Relaxed structures: SiS2

In SiS2, a fraction x of the S atoms was replaced by O. Every composition used one cell of 6 atoms with 4 of these sites, and the atoms and the lattice relaxed.

Si2S3O (C2), relaxed in LDA (ABINIT):
{"group": "C2", "cell": {"a": 9.558, "b": 5.512, "c": 5.083, "beta": 120.19}, "sites": [["O", "2a", 0, 0.752, 0], ["S", "2b", 0, 0.0908, 0.5], ["S", "4c", 0.2251, 0.5924, 0.7466], ["Si", "4c", 0.1189, 0.8612, 0.8849]]}
